Relaxed structures: BaFe2Se3

In BaFe2Se3, every Se atom was replaced by S or Te. Each began in the structure of BaFe2Se3, and the atoms and the lattice relaxed within its symmetry.

BaFe2S3 (Cmcm), relaxed in LDA (Quantum ESPRESSO):
{"group": "Cmcm", "cell": {"a": 8.48, "b": 10.2, "c": 5.056}, "sites": [["Ba", "4c", 0, 0.3204, 0.75], ["Fe", "8e", 0.1465, 0, 0], ["S", "4c", 0, 0.1142, 0.25], ["S", "8g", 0.2065, 0.388, 0.25]]}

BaFe2S3 (Cmcm), held on the lattice of BaFe2Se3, relaxed in LDA (Quantum ESPRESSO):
{"group": "Cmcm", "cell": {"a": 8.819, "b": 10.665, "c": 5.256}, "sites": [["Ba", "4c", 0, 0.3175, 0.75], ["Fe", "8e", 0.1428, 0, 0], ["S", "4c", 0, 0.1069, 0.25], ["S", "8g", 0.2138, 0.394, 0.25]]}
